Relaxed structures from a DFT study of Cu on Cd's site in CdS (P63mc)

They can include metastable forms and reference structures, such as a clean host or a free molecule. Learned potentials proposed many of the starting structures, and made any amorphous part.

A periodic cell (Cd23CuS24, charge -1), relaxed in r2SCAN+rVV10:
48
Lattice="8.2872 0 -6.7361 -4.1436 7.1769 -6.7361 4.1436 7.1769 6.7361" pbc="T T T"
Cd 4.157 4.794 -10.118
Cd 6.154 8.408 -10.146
S 4.138 4.772 -7.572
S 6.205 8.342 -7.585
S 2.044 8.38 -7.589
Cd 6.276 5.913 -6.774
Cd 2.061 5.977 -6.753
Cd -2.099 6.066 -6.754
Cd 4.134 9.561 -6.751
Cu 8.288 2.393 -6.723
S 8.295 2.395 -4.4
S 4.139 2.38 -4.195
S -2.047 5.985 -4.197
S 2.061 5.972 -4.204
S 6.231 5.974 -4.216
S -0.005 9.57 -4.217
S 4.151 9.572 -4.202
S 8.316 9.566 -4.203
S 6.225 13.171 -4.216
Cd 6.285 1.243 -3.416
Cd 8.302 4.711 -3.408
Cd 4.152 4.781 -3.382
Cd 2.064 8.371 -3.38
Cd 6.239 8.366 -3.381
Cd 4.152 11.98 -3.382
Cd 2.061 1.216 -3.278
Cd 0 4.764 -3.284
Cd 10.392 8.385 -3.279
S 1.886 1.295 -0.76
S -0.002 4.574 -0.767
S 4.133 4.783 -0.834
S 8.303 4.789 -0.848
S 2.061 8.338 -0.837
S 6.235 8.382 -0.838
S 10.532 8.476 -0.76
S -0.005 11.96 -0.838
S 4.11 11.973 -0.838
Cd 4.055 2.357 -0.041
Cd 1.996 5.915 -0.015
Cd 6.215 5.976 -0.015
Cd 10.37 6.065 -0.039
Cd 8.367 9.531 -0.015
Cd -0.01 9.56 -0.016
Cd 4.135 9.563 -0.012
S 2.067 6.004 2.541
S 6.218 6.008 2.535
S 4.152 9.573 2.518
Cd 4.141 4.789 3.35

A periodic cell (Cd23CuS24, charge +1), relaxed in r2SCAN+rVV10:
48
Lattice="8.2872 0 -6.7361 -4.1436 7.1769 -6.7361 4.1436 7.1769 6.7361" pbc="T T T"
Cd 6.128 8.395 -10.12
S 4.119 4.823 -7.568
S 6.206 8.323 -7.579
S 2.122 8.416 -7.646
Cd 6.366 13.07 -6.753
Cd 6.25 5.936 -6.719
Cd 2.034 6.055 -6.739
Cd 4.214 9.618 -6.749
Cd 8.303 9.368 -6.637
Cd 0.386 9.815 -6.601
Cd 3.698 2.67 -6.457
Cu 8.321 2.743 -6.482
S 8.303 2.482 -4.276
S -2.078 6.009 -4.206
S 2.084 5.986 -4.216
S 6.224 5.988 -4.186
S -0.006 9.506 -4.2
S 4.157 9.61 -4.207
S 6.26 13.176 -4.227
S 8.393 9.514 -4.098
S 4.071 2.337 -4.035
Cd 6.306 1.23 -3.474
Cd 4.154 4.809 -3.38
Cd 2.112 8.364 -3.366
Cd 6.237 8.392 -3.421
Cd -0.005 11.909 -3.365
Cd 8.312 11.94 -3.384
Cd 4.168 12.02 -3.411
Cd 8.298 4.807 -3.331
Cd -0.002 4.85 -3.315
S 1.077 1.027 -0.903
S 11.354 8.209 -0.925
S 6.195 8.411 -0.869
S 4.084 12.101 -0.873
S -0.022 4.694 -0.807
S 4.141 4.851 -0.845
S 8.327 4.877 -0.794
S 2.083 8.284 -0.843
S 0.002 11.696 -0.849
Cd 4.067 9.658 -0.16
Cd 1.998 5.905 0.036
Cd 6.228 6.043 0.011
Cd 1.917 13.063 0.017
S 4.176 9.718 2.367
S 6.189 5.973 2.536
S 2.096 5.978 2.564
Cd 2.272 8.38 3.304
Cd 6.031 8.353 3.353

A periodic cell (Cd23CuS24, charge +1, atomic moments summing to 1.6 μB), relaxed in r2SCAN+rVV10:
48
Lattice="8.2872 0 -6.7361 -4.1436 7.1769 -6.7361 4.1436 7.1769 6.7361" pbc="T T T"
Cd 6.177 8.395 -10.161
S 4.129 4.78 -7.574
S 2.046 8.393 -7.597
S 6.194 8.362 -7.612
Cd 6.222 5.957 -6.755
Cd 4.213 2.391 -6.725
Cd -2.087 6.002 -6.733
Cd 2.057 5.984 -6.739
Cd 8.283 9.548 -6.739
Cd 4.135 9.578 -6.727
S 8.281 2.422 -4.441
S 4.134 2.381 -4.18
S -2.047 5.974 -4.179
S 2.041 5.969 -4.187
S 6.213 5.987 -4.215
S -0.007 9.563 -4.227
S 4.148 9.575 -4.194
S 8.318 9.557 -4.189
S 6.226 13.179 -4.226
Cd 6.253 1.225 -3.408
Cd 4.141 4.793 -3.386
Cd 8.281 4.761 -3.406
Cd 2.069 8.37 -3.376
Cd 6.229 8.377 -3.372
Cd 4.15 11.979 -3.382
Cd 8.286 11.964 -3.383
Cd 2.054 1.195 -3.322
Cd 0.002 4.744 -3.299
S 8.309 4.801 -0.861
S 1.873 1.257 -0.765
S 4.125 4.779 -0.841
S 2.063 8.325 -0.834
S 6.271 8.375 -0.832
S 10.56 8.483 -0.756
S 0.006 11.942 -0.842
S 4.123 11.972 -0.841
S -0.027 4.584 -0.728
Cu 0.013 2.392 -0.015
Cd 4.07 2.376 -0.032
Cd 2.031 5.932 0.018
Cd 6.212 5.974 -0.011
Cd 10.395 6.019 -0.032
Cd 4.155 9.557 -0.045
S 6.217 5.996 2.532
S 4.162 9.572 2.499
S 2.071 6.003 2.561
Cd 4.151 4.778 3.349
Cd 2.121 8.397 3.41

A periodic cell (Cd23CuS24, charge +3), relaxed in r2SCAN+rVV10:
48
Lattice="8.2872 0 -6.7361 -4.1436 7.1769 -6.7361 4.1436 7.1769 6.7361" pbc="T T T"
Cd 1.921 8.296 -10.047
S 6.152 8.318 -7.703
S 4.135 4.773 -7.618
S 2.081 8.34 -7.583
Cd 2.055 5.972 -6.736
Cd 6.162 5.969 -6.748
Cd 4.136 9.505 -6.741
Cd 0.055 9.557 -6.741
Cd 3.666 2.595 -6.597
Cd 6.214 12.664 -6.602
S 7.23 2.698 -5.969
S 6.173 5.998 -4.253
S 8.198 9.586 -4.296
S 4.108 2.401 -4.182
S 8.195 2.491 -4.187
S -2.096 5.921 -4.248
S 2.071 5.971 -4.203
S -0.004 9.564 -4.227
S 4.104 9.569 -4.227
S 6.214 13.161 -4.199
Cd 0.003 4.741 -3.544
Cd -1.99 8.28 -3.488
Cd 4.142 4.812 -3.36
Cd 2.059 8.361 -3.377
Cd 6.159 8.374 -3.437
Cd 4.146 11.926 -3.355
Cd 8.28 11.937 -3.398
Cd 8.212 4.972 -3.293
S -0.024 4.685 -0.909
S 4.162 4.741 -0.852
S 6.192 8.269 -0.909
S 0.014 11.934 -0.902
S 2.125 1.152 -0.83
S 8.224 4.749 -0.816
S 2.017 8.282 -0.82
S 4.158 11.923 -0.836
Cu 0.631 2.666 -0.561
Cd -0.081 9.516 -0.13
Cd 4.121 9.511 -0.122
Cd 2.106 5.882 -0.037
Cd 2.074 13.073 -0.03
Cd 6.172 5.942 0.07
S 2.045 5.91 2.51
S 4.192 9.524 2.46
S 6.23 5.946 2.564
Cd 2.031 8.373 2.653
Cd 4.151 4.77 3.31
Cd 6.213 8.301 3.368

A periodic cell (Cd23CuS24, atomic moments summing to 0.8 μB), relaxed in r2SCAN+rVV10:
48
Lattice="8.2872 0 -6.7361 -4.1436 7.1769 -6.7361 4.1436 7.1769 6.7361" pbc="T T T"
Cd 4.159 4.791 -10.122
Cd 6.186 8.394 -10.143
S 4.127 4.779 -7.575
S 6.204 8.345 -7.589
S 2.044 8.39 -7.59
Cd 6.241 5.935 -6.764
Cd 4.223 2.382 -6.743
Cu 8.281 2.378 -6.711
Cd -2.086 6.013 -6.737
Cd 2.053 5.98 -6.746
Cd 4.144 9.571 -6.743
S 8.327 2.413 -4.396
S 4.148 2.371 -4.19
S -2.04 5.977 -4.188
S 2.054 5.962 -4.196
S 6.227 5.972 -4.212
S 0.009 9.563 -4.22
S 4.16 9.571 -4.201
S 8.32 9.566 -4.207
S 6.24 13.185 -4.229
Cd 6.286 1.236 -3.408
Cd 8.302 4.741 -3.398
Cd 4.15 4.781 -3.39
Cd 2.079 8.363 -3.379
Cd 6.247 8.366 -3.385
Cd 4.164 11.981 -3.392
Cd 2.06 1.201 -3.292
Cd -0.001 4.742 -3.298
S 4.121 11.962 -0.85
S 1.874 1.251 -0.757
S -0.044 4.558 -0.756
S 4.126 4.768 -0.841
S 8.317 4.807 -0.846
S 2.068 8.306 -0.838
S 6.27 8.367 -0.842
S 10.561 8.496 -0.802
S 0.008 11.942 -0.845
Cd 4.054 2.356 -0.028
Cd 2.005 5.894 0
Cd 6.212 5.965 -0.013
Cd 10.407 6.048 -0.041
Cd 0.001 9.541 -0.016
Cd 4.154 9.545 -0.045
S 2.079 5.994 2.544
S 6.227 6.001 2.53
S 4.172 9.567 2.491
Cd 4.158 4.781 3.347
Cd 2.121 8.393 3.394

A periodic cell (Cd23CuS24, charge +2, atomic moments summing to 0.8 μB), relaxed in r2SCAN+rVV10:
48
Lattice="8.2872 0 -6.7361 -4.1436 7.1769 -6.7361 4.1436 7.1769 6.7361" pbc="T T T"
Cd 4.153 4.784 -10.083
Cd 6.157 8.42 -10.126
S 2.156 8.409 -7.662
S 6.204 8.339 -7.597
S 4.131 4.838 -7.546
Cd 6.234 5.981 -6.698
Cd 2.046 6.068 -6.716
Cd 8.287 9.396 -6.664
Cd 4.22 9.611 -6.723
Cd 6.314 12.983 -6.69
Cu 8.288 2.671 -6.558
Cd 0.48 9.848 -6.601
Cd 3.658 2.706 -6.433
S 8.326 2.494 -4.326
S -2.084 6.021 -4.157
S 2.08 6.01 -4.194
S 6.229 6.01 -4.177
S 0.008 9.526 -4.213
S 4.154 9.624 -4.191
S 6.255 13.198 -4.203
S 8.352 9.56 -4.123
S 4.104 2.388 -4.022
Cd 6.318 1.249 -3.475
Cd 4.156 4.857 -3.353
Cd 6.229 8.407 -3.403
Cd 0.01 11.918 -3.379
Cd 4.168 12.023 -3.387
Cd 8.286 4.817 -3.333
Cd 0.007 4.878 -3.301
Cd 2.112 8.384 -3.341
S 11.381 8.142 -1.012
S 1.012 0.934 -0.927
S 6.205 8.412 -0.855
S -0.008 11.737 -0.856
S 4.109 12.088 -0.855
S -0.04 4.676 -0.784
S 4.132 4.87 -0.821
S 8.296 4.859 -0.801
S 2.071 8.286 -0.818
Cd 4.078 9.639 -0.157
Cd 6.224 6.055 0.036
Cd 1.996 5.914 0.071
Cd 1.955 12.931 0.109
S 4.187 9.745 2.382
S 2.095 5.987 2.596
S 6.2 6.002 2.568
Cd 2.226 8.423 3.159
Cd 6.077 8.397 3.284

A periodic cell (Cd47CuS48, charge -1), relaxed in r2SCAN+rVV10:
96
Lattice="0 0 13.4722 12.4308 7.1769 0 0 14.3539 0" pbc="T T T"
Cu 0.002 2.392 0.032
S 0.009 2.396 2.348
S 2.073 5.983 2.538
S 6.216 5.978 2.543
S 10.359 5.99 2.531
S 0.002 9.577 2.543
S 4.148 9.571 2.544
S 8.292 9.564 2.537
S 2.078 13.161 2.538
S 6.226 13.154 2.543
S 10.371 13.156 2.533
S 4.145 16.739 2.532
S 8.292 16.746 2.539
Cd 2.007 1.236 3.315
Cd 0.008 4.706 3.317
Cd 10.435 8.418 3.31
Cd 4.139 4.773 3.358
Cd 8.304 4.793 3.358
Cd 2.072 8.365 3.363
Cd 6.229 8.376 3.364
Cd 4.139 11.97 3.364
Cd 8.306 11.957 3.359
Cd 10.364 15.534 3.357
Cd 6.208 15.555 3.358
Cd 12.429 19.155 3.359
S 2.07 1.201 5.869
S 0.003 4.778 5.871
S 4.147 4.783 5.907
S 2.076 8.368 5.911
S 6.223 8.379 5.912
S 10.371 8.379 5.866
S 0.001 11.963 5.909
S 4.138 11.964 5.911
S 8.291 11.962 5.909
S 10.36 15.542 5.905
S 6.213 15.555 5.906
S 8.299 19.142 5.906
Cd 0.004 2.392 6.733
Cd 4.128 2.386 6.744
Cd 2.061 5.967 6.743
Cd 6.22 5.981 6.737
Cd 10.367 6.005 6.742
Cd 0.001 9.569 6.737
Cd 4.146 9.57 6.744
Cd 8.313 9.563 6.742
Cd 10.377 13.143 6.743
Cd 2.068 13.18 6.743
Cd 6.218 13.159 6.737
Cd 8.29 16.747 6.736
S 0.006 2.393 9.249
S 2.052 5.972 9.281
S 6.212 5.979 9.278
S 10.361 6.008 9.281
S 0.004 9.579 9.279
S 4.147 9.571 9.287
S 8.314 9.553 9.279
S 10.383 13.146 9.282
S 2.078 13.185 9.281
S 6.226 13.151 9.279
S 4.129 16.733 9.284
S 8.293 16.747 9.278
Cd 4.133 4.779 10.116
Cd 8.298 4.794 10.115
Cd 2.071 8.363 10.121
Cd 6.232 8.378 10.12
Cd 8.304 11.949 10.116
Cd 0.005 11.98 10.115
Cd 4.138 11.971 10.121
Cd 10.366 15.54 10.116
Cd 6.211 15.551 10.116
Cd 2.043 1.219 10.209
Cd 0.003 4.746 10.207
Cd 10.402 8.395 10.209
S 4.142 4.782 12.65
S 12.428 19.131 12.65
S 1.884 1.297 12.715
S 8.312 4.798 12.655
S 2.069 8.337 12.66
S 6.241 8.386 12.659
S 10.543 8.478 12.714
S 12.426 11.747 12.714
S 4.111 11.976 12.66
S 8.279 11.959 12.651
S 10.357 15.513 12.656
S 6.185 15.562 12.655
Cd 4.038 2.359 13.447
Cd 10.383 6.082 13.446
Cd 10.429 13.078 13.448
Cd 1.991 5.901 13.456
Cd 6.211 5.976 13.467
Cd 8.388 9.536 13.455
Cd 4.141 9.567 13.467
Cd 6.212 13.154 13.468
Cd 2.039 13.257 13.456
Cd 8.286 16.743 13.463
Cd 12.428 16.742 13.468

A periodic cell (Cd23CuS24, charge -1), relaxed in HSE06:
48
Lattice="8.2872 0 -6.7361 -4.1436 7.1769 -6.7361 4.1436 7.1769 6.7361" pbc="T T T"
Cd 4.156 4.793 -10.119
Cd 6.16 8.406 -10.147
S 4.132 4.777 -7.573
S 6.206 8.344 -7.585
S 2.046 8.381 -7.588
Cd 6.273 5.914 -6.775
Cd 2.059 5.978 -6.752
Cd -2.099 6.062 -6.75
Cd 4.22 2.36 -6.748
Cu 8.286 2.39 -6.72
Cd 4.136 9.562 -6.749
S 8.295 2.396 -4.364
S 4.134 2.381 -4.192
S -2.046 5.98 -4.194
S 2.063 5.973 -4.204
S 6.226 5.98 -4.214
S 0.001 9.572 -4.214
S 4.15 9.572 -4.201
S 8.313 9.565 -4.203
S 6.222 13.166 -4.214
Cd 6.28 1.239 -3.416
Cd 8.3 4.718 -3.41
Cd 4.152 4.781 -3.382
Cd 2.065 8.369 -3.38
Cd 6.237 8.368 -3.381
Cd 4.15 11.979 -3.38
Cd 2.056 1.216 -3.284
Cd 0.003 4.761 -3.288
Cd 10.394 8.387 -3.284
S 1.911 1.278 -0.772
S -0.002 4.604 -0.776
S 4.139 4.786 -0.835
S 8.302 4.788 -0.848
S 2.062 8.337 -0.838
S 6.236 8.382 -0.839
S 10.504 8.46 -0.771
S -0.002 11.954 -0.838
S 4.11 11.972 -0.838
Cd 4.056 2.361 -0.04
Cd 2.001 5.915 -0.012
Cd 6.216 5.979 -0.014
Cd 10.372 6.06 -0.04
Cd -0.008 9.557 -0.015
Cd 4.136 9.562 -0.016
S 2.07 6.005 2.544
S 6.219 6.004 2.534
S 4.151 9.573 2.507
Cd 4.142 4.791 3.351

A periodic cell (Cd23CuS24, net moment 1 μB), relaxed in HSE06:
48
Lattice="8.2872 0 -6.7361 -4.1436 7.1769 -6.7361 4.1436 7.1769 6.7361" pbc="T T T"
Cd 4.148 4.79 -10.116
Cd 6.197 8.391 -10.132
S 4.12 4.781 -7.571
S 2.033 8.397 -7.59
S 6.196 8.362 -7.584
Cd 4.219 2.392 -6.733
Cu 8.287 2.389 -6.73
Cd 2.05 5.99 -6.742
Cd 6.204 5.962 -6.745
Cd 4.128 9.578 -6.736
S 8.331 2.424 -4.351
S 4.148 2.382 -4.185
S -2.054 5.978 -4.181
S 2.052 5.974 -4.194
S 6.216 5.981 -4.201
S 0.002 9.566 -4.217
S 4.15 9.576 -4.195
S 8.307 9.57 -4.202
S 6.232 13.182 -4.225
Cd 6.279 1.234 -3.408
Cd 4.141 4.789 -3.38
Cd 8.293 4.764 -3.388
Cd 2.071 8.371 -3.376
Cd 6.233 8.375 -3.377
Cd 4.156 11.983 -3.389
Cd 2.056 1.202 -3.321
Cd -0.002 4.758 -3.313
S 1.876 1.215 -0.77
S -0.073 4.605 -0.764
S 4.121 4.773 -0.834
S 8.311 4.809 -0.839
S 2.062 8.313 -0.833
S 6.267 8.378 -0.836
S 10.56 8.493 -0.824
S -0.003 11.941 -0.844
S 4.124 11.965 -0.848
Cd 4.049 2.366 -0.024
Cd 2.006 5.906 0.006
Cd 6.206 5.974 -0.012
Cd 10.4 6.042 -0.033
Cd -0.004 9.545 -0.01
Cd 4.15 9.551 -0.042
Cd 2.052 13.154 0.012
S 2.075 5.994 2.547
S 6.218 5.996 2.532
S 4.166 9.577 2.498
Cd 4.152 4.781 3.349
Cd 2.114 8.397 3.363

A periodic cell (Cd23CuS24, charge +1, net moment 2 μB), relaxed in HSE06:
48
Lattice="8.2872 0 -6.7361 -4.1436 7.1769 -6.7361 4.1436 7.1769 6.7361" pbc="T T T"
S 4.124 4.78 -7.573
S 2.052 8.391 -7.613
S 6.193 8.37 -7.615
Cd 6.194 5.974 -6.75
Cd 4.201 2.399 -6.72
Cd 2.055 5.987 -6.736
Cd 4.134 9.577 -6.724
S 8.306 2.447 -4.433
S 4.131 2.386 -4.177
S -2.051 5.968 -4.173
S 2.038 5.97 -4.183
S 6.203 5.994 -4.215
S -0.005 9.568 -4.233
S 4.146 9.572 -4.194
S 8.312 9.56 -4.193
S 6.229 13.173 -4.229
Cd 6.249 1.221 -3.423
Cd 4.137 4.798 -3.384
Cd 8.277 4.795 -3.403
Cd -2.086 8.385 -3.425
Cd 2.067 8.369 -3.376
Cd 6.229 8.38 -3.37
Cd 0.014 11.952 -3.382
Cd 4.153 11.977 -3.382
Cd 8.283 11.961 -3.38
Cd 2.052 1.189 -3.33
Cd 0.001 4.74 -3.302
S 8.307 4.799 -0.862
S 1.888 1.23 -0.757
S 4.126 4.779 -0.838
S 2.063 8.323 -0.834
S 6.268 8.373 -0.832
S 10.547 8.485 -0.784
S 0.001 11.939 -0.84
S 4.128 11.969 -0.844
S -0.047 4.591 -0.702
Cu 0.026 2.393 -0.012
Cd 4.086 2.38 -0.034
Cd 2.043 5.936 0.025
Cd 6.214 5.975 -0.01
Cd 10.395 6.014 -0.032
Cd -0.002 9.547 -0.004
Cd 4.154 9.558 -0.041
Cd 2.06 13.149 0.013
S 6.218 5.989 2.531
S 4.16 9.57 2.507
S 2.08 5.993 2.562
Cd 2.115 8.395 3.38

A periodic cell (Cd23CuS24, charge +3), relaxed in HSE06:
48
Lattice="8.2872 0 -6.7361 -4.1436 7.1769 -6.7361 4.1436 7.1769 6.7361" pbc="T T T"
S 6.153 8.434 -7.741
S 4.097 4.803 -7.615
S 2.131 8.316 -7.627
Cd 0.107 9.532 -6.773
Cd 1.999 5.971 -6.717
Cd 6.009 6.158 -6.748
Cd 4.106 9.557 -6.73
Cd 3.683 2.613 -6.61
Cd 6.196 12.649 -6.609
S 7.248 2.911 -6.208
S 8.189 2.565 -4.391
S 6.128 6.013 -4.262
S 0.043 9.572 -4.251
S 8.209 9.578 -4.258
S 4.148 2.402 -4.217
S -2.103 5.917 -4.184
S 2.01 5.954 -4.169
S 4.106 9.566 -4.218
S 6.181 13.172 -4.212
Cd -0.032 4.696 -3.496
Cd -1.942 8.304 -3.527
Cd 6.159 1.178 -3.37
Cd 4.099 4.795 -3.375
Cd 6.154 8.377 -3.405
Cd 0.027 11.93 -3.381
Cd 8.232 11.95 -3.396
Cd 8.178 4.956 -3.349
Cd 2.072 8.348 -3.349
Cd 4.129 11.927 -3.328
S 2.284 1.053 -0.908
S 4.138 4.725 -0.863
S 8.217 4.769 -0.867
S 6.183 8.289 -0.881
S 0.02 11.926 -0.86
S 2.01 8.229 -0.792
S 4.135 11.876 -0.809
Cu 0.711 2.495 -0.723
S -0.137 4.581 -0.637
Cd -0.043 9.517 -0.086
Cd 4.1 9.482 -0.061
Cd 6.161 5.933 0.027
Cd 2.076 13.077 0.021
Cd 2.147 5.859 0.073
S 6.222 5.907 2.518
S 4.205 9.489 2.529
S 2.057 5.922 2.588
Cd 2.035 8.375 2.74
Cd 6.297 8.252 3.326

A periodic cell (Cd23CuS24, charge +2, net moment 1 μB), relaxed in HSE06:
48
Lattice="8.2872 0 -6.7361 -4.1436 7.1769 -6.7361 4.1436 7.1769 6.7361" pbc="T T T"
Cd 4.151 4.778 -10.079
Cd 6.17 8.412 -10.122
S 6.206 8.345 -7.587
S 2.156 8.408 -7.647
S 4.12 4.833 -7.541
Cd 6.22 5.983 -6.695
Cd 2.039 6.063 -6.714
Cd 8.291 9.411 -6.671
Cd 4.218 9.612 -6.717
Cd 6.313 12.966 -6.684
Cu 8.288 2.668 -6.569
Cd 0.49 9.85 -6.595
Cd 3.645 2.706 -6.44
S 8.328 2.5 -4.306
S -2.085 6.009 -4.157
S 2.08 6.009 -4.196
S 6.223 6.012 -4.174
S 0.015 9.535 -4.213
S 4.155 9.623 -4.185
S 6.254 13.194 -4.201
S 8.349 9.558 -4.132
S 4.1 2.396 -4.04
Cd 6.309 1.246 -3.464
Cd 6.229 8.406 -3.396
Cd 0.009 11.921 -3.376
Cd 4.16 12.024 -3.392
Cd 8.286 4.835 -3.324
Cd 0.011 4.868 -3.311
Cd 4.152 4.86 -3.348
Cd 2.111 8.382 -3.343
S 11.39 8.133 -1.028
S 1.011 0.922 -0.94
S -0.004 11.754 -0.855
S 4.109 12.076 -0.86
S -0.035 4.71 -0.786
S 4.14 4.862 -0.817
S 8.294 4.858 -0.792
S 2.075 8.302 -0.821
S 6.201 8.41 -0.848
Cd 4.084 9.637 -0.149
Cd 6.22 6.056 0.038
Cd 2.013 5.929 0.068
Cd 1.964 12.914 0.113
S 4.186 9.731 2.389
S 2.098 5.988 2.592
S 6.194 6.003 2.565
Cd 2.22 8.421 3.135
Cd 6.081 8.394 3.26

A periodic cell (Cd23CuS24, charge +3), relaxed in DD-RSH-CAM:
48
Lattice="8.2872 0 -6.7361 -4.1436 7.1769 -6.7361 4.1436 7.1769 6.7361" pbc="T T T"
S 6.142 8.458 -7.768
S 4.087 4.807 -7.617
S 2.153 8.314 -7.629
Cd 5.983 6.193 -6.759
Cd 0.121 9.513 -6.771
Cd 1.996 5.974 -6.708
Cd 4.106 9.573 -6.717
Cd 3.716 2.612 -6.608
Cd 6.191 12.668 -6.617
S 7.248 2.928 -6.259
S 8.182 2.584 -4.452
S 6.107 6.023 -4.267
S 8.197 9.58 -4.263
S 4.155 2.402 -4.211
S -2.119 5.916 -4.175
S 2.001 5.961 -4.156
S 0.054 9.569 -4.246
S 4.107 9.569 -4.205
S 6.169 13.188 -4.218
Cd -1.95 8.315 -3.56
Cd -0.046 4.704 -3.511
Cd 6.184 1.199 -3.373
Cd 4.089 4.793 -3.371
Cd 8.158 4.957 -3.369
Cd 6.152 8.378 -3.387
Cd 0.027 11.927 -3.374
Cd 8.207 11.951 -3.398
Cd 2.078 8.351 -3.322
Cd 4.134 11.93 -3.313
S 2.324 1.014 -0.903
Cu 0.745 2.489 -0.888
S 4.128 4.712 -0.858
S 8.218 4.772 -0.883
S 6.198 8.287 -0.863
S 0.018 11.925 -0.854
S 2.016 8.218 -0.759
S 4.143 11.853 -0.791
S -0.191 4.592 -0.571
Cd -0.052 9.514 -0.094
Cd 6.159 5.92 0.018
Cd 4.116 9.466 -0.025
Cd 2.081 13.058 0.027
Cd 2.154 5.845 0.104
S 6.224 5.888 2.51
S 2.053 5.926 2.613
S 4.216 9.48 2.582
Cd 2.027 8.383 2.741
Cd 6.331 8.222 3.335

A periodic cell (Cd23CuS24, charge +2, net moment 1 μB), relaxed in DD-RSH-CAM:
48
Lattice="8.2872 0 -6.7361 -4.1436 7.1769 -6.7361 4.1436 7.1769 6.7361" pbc="T T T"
Cd 4.146 4.779 -10.086
Cd 6.195 8.398 -10.128
S 2.161 8.401 -7.656
S 6.198 8.352 -7.598
S 4.11 4.827 -7.545
Cd 6.169 6.012 -6.683
Cd 2.034 6.062 -6.711
Cd 8.284 9.399 -6.659
Cd 4.215 9.616 -6.72
Cd 6.32 13.005 -6.714
Cu 8.303 2.704 -6.552
Cd 0.472 9.827 -6.607
Cd 3.665 2.685 -6.443
S 8.348 2.526 -4.271
S -2.083 6.002 -4.162
S 2.067 6.004 -4.188
S 6.21 6.014 -4.167
S 0.017 9.535 -4.215
S 4.153 9.622 -4.188
S 6.26 13.205 -4.216
S 8.361 9.551 -4.12
S 4.101 2.384 -4.033
Cd 6.308 1.248 -3.471
Cd 4.142 4.849 -3.354
Cd 6.229 8.413 -3.399
Cd 0.012 11.925 -3.366
Cd 4.168 12.03 -3.4
Cd 0.001 4.846 -3.319
Cd 8.286 4.879 -3.309
Cd 2.109 8.381 -3.345
S 11.367 8.133 -1.052
S 1.035 0.89 -0.917
S 6.206 8.4 -0.855
S -0.016 11.727 -0.852
S 4.109 12.08 -0.863
S -0.062 4.774 -0.762
S 4.136 4.849 -0.827
S 8.296 4.861 -0.79
S 2.078 8.31 -0.821
Cd 4.095 9.642 -0.152
Cd 6.216 6.048 0.034
Cd 2.036 5.943 0.059
Cd 1.953 12.915 0.094
S 4.203 9.719 2.389
S 2.1 5.974 2.571
S 6.199 5.993 2.557
Cd 2.234 8.402 3.15
Cd 6.086 8.373 3.309

A periodic cell (Cd23CuS24, charge -1), relaxed in DD-RSH-CAM:
48
Lattice="8.2872 0 -6.7361 -4.1436 7.1769 -6.7361 4.1436 7.1769 6.7361" pbc="T T T"
Cd 4.156 4.792 -10.12
Cd 6.165 8.403 -10.145
S 4.13 4.778 -7.573
S 6.205 8.346 -7.583
S 2.048 8.38 -7.586
Cd 6.269 5.918 -6.774
Cd 2.058 5.978 -6.752
Cd -2.097 6.056 -6.75
Cd 4.215 2.361 -6.748
Cu 8.286 2.39 -6.72
Cd 4.136 9.562 -6.747
S 8.295 2.396 -4.342
S 4.133 2.381 -4.191
S -2.045 5.979 -4.194
S 2.064 5.973 -4.205
S 6.225 5.981 -4.213
S 0.003 9.572 -4.214
S 4.15 9.572 -4.2
S 8.312 9.565 -4.204
S 6.221 13.164 -4.213
Cd 6.276 1.237 -3.414
Cd 8.299 4.723 -3.408
Cd 4.151 4.782 -3.383
Cd 2.066 8.369 -3.38
Cd 6.236 8.369 -3.381
Cd 4.15 11.978 -3.38
Cd 2.056 1.215 -3.289
Cd 0.004 4.761 -3.292
Cd 10.392 8.388 -3.288
S 1.928 1.267 -0.778
S -0.002 4.624 -0.782
S 4.141 4.787 -0.835
S 8.301 4.787 -0.846
S 2.063 8.339 -0.839
S 6.234 8.382 -0.84
S 10.486 8.45 -0.777
S -0.002 11.951 -0.838
S 4.112 11.97 -0.839
Cd 4.061 2.362 -0.039
Cd 2.005 5.919 -0.012
Cd 6.217 5.98 -0.014
Cd 10.371 6.055 -0.039
Cd -0.007 9.557 -0.015
Cd 4.136 9.562 -0.018
S 2.07 6.006 2.544
S 6.219 6.003 2.533
S 4.15 9.573 2.504
Cd 4.143 4.791 3.351

A periodic cell (Cd23CuS24, net moment 1 μB), relaxed in DD-RSH-CAM:
48
Lattice="8.2872 0 -6.7361 -4.1436 7.1769 -6.7361 4.1436 7.1769 6.7361" pbc="T T T"
S 4.118 4.779 -7.572
S 2.044 8.391 -7.591
S 6.196 8.362 -7.584
Cd 4.2 2.388 -6.732
Cu 8.277 2.384 -6.742
Cd 2.05 5.988 -6.743
Cd 6.199 5.963 -6.744
Cd 4.127 9.575 -6.73
S 8.325 2.422 -4.334
S 4.147 2.386 -4.185
S -2.055 5.976 -4.179
S 2.054 5.977 -4.196
S 6.214 5.983 -4.202
S 0.006 9.568 -4.217
S 4.151 9.576 -4.191
S 8.306 9.569 -4.204
S 6.232 13.177 -4.223
Cd 6.267 1.226 -3.405
Cd 4.139 4.79 -3.379
Cd 8.293 4.777 -3.384
Cd -2.079 8.386 -3.393
Cd 2.073 8.372 -3.376
Cd 6.233 8.376 -3.375
Cd 4.156 11.982 -3.389
Cd 8.29 11.963 -3.379
Cd 2.059 1.203 -3.331
Cd 0.003 4.759 -3.322
S 1.913 1.218 -0.773
S -0.051 4.635 -0.767
S 4.129 4.777 -0.835
S 8.303 4.796 -0.84
S 2.061 8.324 -0.836
S 6.254 8.377 -0.838
S 10.513 8.467 -0.818
S -0.005 11.94 -0.844
S 4.124 11.967 -0.849
Cd 4.073 2.373 -0.025
Cd 2.025 5.923 0.006
Cd 6.209 5.977 -0.011
Cd 10.388 6.028 -0.032
Cd -0.004 9.547 -0.01
Cd 4.148 9.553 -0.043
Cd 2.052 13.149 0.013
S 2.078 5.995 2.547
S 6.22 5.996 2.534
S 4.164 9.576 2.497
Cd 4.154 4.782 3.35
Cd 2.109 8.395 3.366
